Relaxed structures: Pb8Sn2Se5Te5

In Pb8Sn2Se5Te5, one Se atom in 10 (site 3 of 5) was replaced by S, Cl or Br. All runs used one cell of 40 atoms, in which the atoms and the lattice relaxed.

Pb8Sn2Se5Te5 (P1), relaxed in PBEsol:
40
Lattice="-0.5475 4.4163 7.6266 0.5475 4.4075 -7.6216 -18.0726 -2.2059 -0.0255" pbc="T T T"
Pb -3.046 4.407 -5.402
Te -16.036 2.208 -4.975
Pb -10.651 2.193 -4.628
Te -4.991 2.21 -4.192
Sn 0.092 2.195 -3.791
Se -12.438 4.416 -3.461
Pb -6.946 4.411 -2.972
Se -1.592 4.418 -2.662
Pb -14.237 2.195 -2.321
Te -8.98 2.212 -1.918
Pb -3.399 2.197 -1.443
Pb -3.399 6.609 -1.441
Te -16.275 0.003 -1.183
Te -16.275 4.415 -1.181
Pb -10.982 -0.002 -0.757
Pb -10.982 4.41 -0.754
Se -5.246 0.006 -0.376
Se -5.246 4.418 -0.374
Sn -0.125 4.402 -0.032
Se -12.749 2.215 0.368
Se -12.749 6.627 0.371
Pb -7.13 2.198 0.684
Pb -7.13 6.61 0.686
Se -1.773 2.214 1.142
Se -1.773 6.626 1.145
Pb -14.558 -0.005 1.531
Pb -14.558 4.407 1.534
Te -9.129 0.006 1.888
Te -9.129 4.418 1.89
Pb -3.593 4.411 2.222
Te -16.584 2.213 2.649
Pb -11.199 2.197 2.996
Te -5.539 2.215 3.432
Sn -0.455 2.199 3.833
Se -12.985 4.421 4.164
Pb -7.494 4.415 4.652
Se -2.14 4.422 4.962
Pb -14.784 2.199 5.303
Te -9.527 2.217 5.706
Sn -0.673 4.407 7.592

Pb8Sn2Se5Te5 (P1), relaxed in HSE06:
40
Lattice="-0.5552 4.4675 7.7172 0.5556 4.4634 -7.7148 -18.2545 -2.2336 -0.0195" pbc="T T T"
Pb -3.079 4.456 -5.463
Te -16.189 2.248 -5.036
Pb -10.747 2.221 -4.673
Te -5.061 2.252 -4.251
Sn 0.119 6.637 -3.824
Se -12.575 4.486 -3.503
Pb -7.009 4.468 -3.012
Se -1.603 4.498 -2.692
Pb -14.378 2.213 -2.338
Te -9.068 2.254 -1.947
Pb -3.427 2.182 -1.461
Pb -3.426 6.648 -1.46
Te -16.446 0.013 -1.195
Te -16.446 4.479 -1.194
Pb -11.072 -0.003 -0.762
Pb -11.072 4.462 -0.761
Se -5.316 0.029 -0.379
Se -5.315 4.494 -0.378
Sn -0.124 4.437 -0.027
Se -12.877 2.256 0.368
Se -12.877 6.722 0.37
Pb -7.197 2.212 0.703
Pb -7.197 6.677 0.705
Se -1.817 2.252 1.142
Se -1.816 6.718 1.143
Pb -14.686 -0.028 1.56
Pb -14.686 4.438 1.562
Te -9.234 0.02 1.913
Te -9.234 4.485 1.914
Pb -3.634 4.458 2.253
Te -16.744 2.25 2.68
Pb -11.303 2.223 3.043
Te -5.617 2.254 3.465
Sn -0.437 6.639 3.892
Se -13.131 4.488 4.213
Pb -7.565 4.47 4.704
Se -2.158 4.5 5.024
Pb -14.933 2.215 5.378
Te -9.624 2.256 5.769
Sn -0.679 4.439 7.689

S substituting for Se (site 3 of 5) in Pb8Sn2Se5Te5 (P1), 1 in 10, relaxed in PBEsol:
40
Lattice="-0.5469 4.4119 7.6162 0.5472 4.4011 -7.6099 -18.0456 -2.2038 -0.025" pbc="T T T"
Pb -3.044 4.389 -5.417
Te -16.002 2.213 -4.956
Pb -10.666 2.216 -4.612
Te -4.987 2.213 -4.18
Sn 0.11 2.184 -3.783
Sn 0.093 6.585 -3.792
S -12.426 4.428 -3.439
Pb -6.934 4.406 -2.975
Se -1.587 4.419 -2.64
Pb -14.18 2.223 -2.347
Te -8.97 2.218 -1.905
Pb -3.407 2.177 -1.443
Pb -3.391 6.595 -1.436
Te -16.189 0.011 -1.167
Te -16.24 4.415 -1.17
Pb -10.968 -0.006 -0.762
Pb -11.002 4.398 -0.824
Se -5.258 0.015 -0.363
Se -5.24 4.423 -0.356
Sn -0.102 4.366 -0.061
Se -12.729 2.219 0.38
Se -12.729 6.627 0.384
Pb -7.132 2.199 0.686
Pb -7.145 6.579 0.69
Se -1.765 2.219 1.149
Se -1.758 6.633 1.16
Pb -14.534 4.394 1.526
Pb -14.503 -0.012 1.562
Te -9.119 0.014 1.898
Te -9.184 4.418 1.892
Pb -3.579 4.409 2.206
Te -16.551 2.215 2.657
Pb -11.227 2.142 3.009
Te -5.531 2.224 3.437
Se -12.962 4.423 4.17
Pb -7.505 4.405 4.61
Se -2.13 4.43 4.974
Pb -14.718 2.137 5.257
Te -9.519 2.22 5.706
Sn -0.652 4.408 7.561

S substituting for Se (site 3 of 5) in Pb8Sn2Se5Te5 (P1), 1 in 10, relaxed in HSE06:
40
Lattice="-0.5598 4.4548 7.7061 0.5595 4.459 -7.7086 -18.2458 -2.2277 -0.0076" pbc="T T T"
Te -8.672 4.465 -5.767
Pb -3.09 4.451 -5.508
Te -16.174 2.236 -4.992
Pb -10.753 2.241 -4.662
Te -5.058 2.231 -4.216
S -12.581 4.473 -3.427
Pb -7.016 4.468 -3.021
Se -1.597 4.469 -2.65
Pb -14.331 2.288 -2.383
Te -9.07 2.238 -1.906
Pb -3.421 2.205 -1.473
Pb -3.405 6.665 -1.48
Te -16.385 0.007 -1.153
Te -16.427 4.461 -1.167
Pb -11.079 0.007 -0.766
Pb -11.12 4.462 -0.85
Se -5.324 0.012 -0.338
Se -5.313 4.468 -0.341
Sn -0.099 4.423 -0.101
Se -12.875 2.233 0.408
Se -12.875 6.692 0.407
Pb -7.189 2.22 0.707
Pb -7.207 6.673 0.711
Se -1.806 2.226 1.168
Se -1.809 6.691 1.19
Pb -14.665 -0.006 1.548
Pb -14.681 4.448 1.543
Te -9.289 4.462 1.94
Pb -3.642 4.468 2.206
Te -16.734 2.23 2.713
Pb -11.33 2.204 3.055
Te -5.617 2.236 3.5
Sn -0.434 2.2 3.84
Sn -0.427 6.665 3.816
Se -13.116 4.46 4.238
Pb -7.603 4.459 4.655
Se -2.156 4.469 5.06
Pb -14.882 2.159 5.319
Te -9.63 2.23 5.798
Sn -0.666 4.486 7.608

Cl substituting for Se (site 3 of 5) in Pb8Sn2Se5Te5 (P1), 1 in 10, relaxed in PBEsol:
40
Lattice="-0.5266 4.4386 7.5913 0.5091 4.4779 -7.6153 -17.977 -2.1932 -0.0818" pbc="T T T"
Pb -3.044 4.504 -5.371
Te -15.982 2.271 -5.023
Pb -10.563 2.211 -4.695
Te -4.992 2.249 -4.208
Cl -12.414 4.494 -3.508
Pb -6.945 4.469 -3.004
Se -1.594 4.464 -2.666
Pb -14.228 2.203 -2.346
Te -8.968 2.251 -1.948
Pb -3.342 2.254 -1.476
Pb -3.381 6.679 -1.51
Te -16.192 0.035 -1.237
Te -16.211 4.496 -1.248
Pb -10.935 0.018 -0.791
Pb -10.891 4.484 -0.726
Se -5.223 0.012 -0.397
Se -5.235 4.469 -0.41
Sn -0.151 4.501 -0.017
Se -12.699 2.251 0.322
Se -12.713 6.712 0.306
Pb -7.048 2.213 0.613
Pb -7.041 6.729 0.611
Se -1.765 2.229 1.12
Se -1.791 6.688 1.112
Pb -14.519 0.023 1.396
Pb -14.466 4.483 1.464
Te -9.09 0.012 1.846
Te -9.12 4.473 1.84
Pb -3.594 4.438 2.189
Te -16.497 2.256 2.579
Pb -11.077 2.295 2.912
Te -5.532 2.232 3.395
Sn -0.412 2.224 3.81
Sn -0.471 6.668 3.751
Se -12.931 4.475 4.098
Pb -7.409 4.473 4.664
Se -2.118 4.451 4.941
Pb -14.739 2.31 5.261
Te -9.473 2.232 5.657
Sn -0.685 4.404 7.565

Cl substituting for Se (site 3 of 5) in Pb8Sn2Se5Te5 (P1), 1 in 10, relaxed in HSE06:
40
Lattice="-0.5568 4.4777 7.7371 0.5472 4.505 -7.7537 -18.1803 -2.2257 -0.0182" pbc="T T T"
Pb -3.059 4.541 -5.433
Te -16.133 2.274 -5.057
Pb -10.639 2.212 -4.746
Te -5.039 2.259 -4.266
Cl -12.552 4.517 -3.514
Pb -7 4.491 -3.032
Se -1.622 4.501 -2.708
Pb -14.386 2.183 -2.325
Te -9.038 2.259 -1.954
Pb -3.352 2.269 -1.497
Pb -3.403 6.697 -1.543
Te -16.359 0.022 -1.191
Te -16.402 4.516 -1.202
Pb -11.035 0.012 -0.765
Pb -10.985 4.506 -0.693
Se -5.337 0.013 -0.388
Se -5.31 4.506 -0.392
Sn -0.154 4.559 0.004
Sn -0.174 8.931 -0.036
Se -12.838 2.26 0.371
Se -12.846 6.752 0.36
Pb -7.11 2.209 0.645
Pb -7.091 6.775 0.656
Se -1.811 2.246 1.154
Se -1.797 6.734 1.152
Pb -14.69 -0.003 1.459
Pb -14.615 4.505 1.554
Te -9.212 0.01 1.918
Te -9.259 4.505 1.91
Pb -3.65 4.458 2.254
Te -16.69 2.259 2.687
Pb -11.184 2.309 3.005
Te -5.602 2.247 3.478
Sn -0.482 6.692 3.803
Sn -0.417 2.242 3.88
Se -13.108 4.503 4.233
Pb -7.493 4.505 4.785
Se -2.151 4.496 5.038
Pb -14.932 2.346 5.432
Te -9.586 2.248 5.795

Br substituting for Se (site 3 of 5) in Pb8Sn2Se5Te5 (P1), 1 in 10, relaxed in PBEsol:
40
Lattice="-0.5275 4.4465 7.6032 0.5099 4.4866 -7.6277 -17.9936 -2.1974 -0.0808" pbc="T T T"
Pb -3.054 4.519 -5.374
Te -15.998 2.275 -5.033
Pb -10.537 2.178 -4.719
Te -4.994 2.255 -4.213
Br -12.419 4.504 -3.511
Pb -6.955 4.474 -3.007
Se -1.593 4.474 -2.671
Pb -14.279 2.17 -2.331
Te -8.973 2.254 -1.949
Pb -3.339 2.264 -1.481
Pb -3.387 6.686 -1.52
Te -16.274 0.037 -1.243
Te -16.229 4.504 -1.248
Pb -10.948 0.016 -0.79
Pb -10.873 4.493 -0.68
Se -5.206 0.012 -0.394
Se -5.235 4.476 -0.415
Sn -0.171 4.522 -0.012
Sn -0.197 8.885 -0.045
Se -12.705 2.258 0.324
Se -12.72 6.723 0.309
Pb -7.042 2.204 0.605
Pb -7.031 6.753 0.607
Se -1.771 2.235 1.125
Se -1.808 6.701 1.111
Pb -14.567 0.022 1.357
Pb -14.477 4.492 1.466
Te -9.092 0.012 1.846
Te -9.053 4.481 1.849
Pb -3.609 4.44 2.196
Te -16.512 2.261 2.582
Pb -11.048 2.334 2.9
Te -5.54 2.236 3.401
Sn -0.489 6.679 3.742
Sn -0.413 2.232 3.812
Se -12.94 4.483 4.103
Pb -7.408 4.484 4.69
Se -2.121 4.456 4.942
Pb -14.792 2.351 5.289
Te -9.476 2.237 5.669

Br substituting for Se (site 3 of 5) in Pb8Sn2Se5Te5 (P1), 1 in 10, relaxed in HSE06:
40
Lattice="-0.5563 4.4879 7.7463 0.5467 4.5144 -7.7624 -18.1975 -2.2308 -0.0206" pbc="T T T"
Pb -3.06 4.557 -5.437
Te -16.152 2.279 -5.072
Pb -10.61 2.189 -4.769
Te -5.045 2.269 -4.268
Br -12.559 4.526 -3.521
Pb -7.012 4.499 -3.031
Se -1.627 4.518 -2.712
Pb -14.432 2.155 -2.309
Te -9.044 2.261 -1.954
Pb -3.347 2.276 -1.501
Pb -3.407 6.7 -1.548
Te -16.439 0.022 -1.2
Te -16.423 4.525 -1.204
Pb -11.051 0.012 -0.767
Pb -10.966 4.514 -0.658
Se -5.327 0.016 -0.388
Se -5.314 4.516 -0.4
Sn -0.164 4.589 0.004
Sn -0.187 8.94 -0.019
Se -12.849 2.268 0.366
Se -12.858 6.767 0.36
Pb -7.099 2.205 0.64
Pb -7.079 6.795 0.654
Se -1.82 2.249 1.161
Se -1.814 6.747 1.153
Pb -14.737 -0.01 1.421
Pb -14.623 4.514 1.551
Te -9.219 0.012 1.916
Te -9.203 4.513 1.916
Pb -3.659 4.463 2.268
Te -16.709 2.268 2.687
Pb -11.156 2.341 2.996
Te -5.609 2.249 3.484
Sn -0.498 6.689 3.799
Sn -0.417 2.247 3.878
Se -13.126 4.513 4.238
Pb -7.483 4.518 4.801
Se -2.156 4.508 5.03
Pb -14.976 2.39 5.449
Te -9.592 2.258 5.802
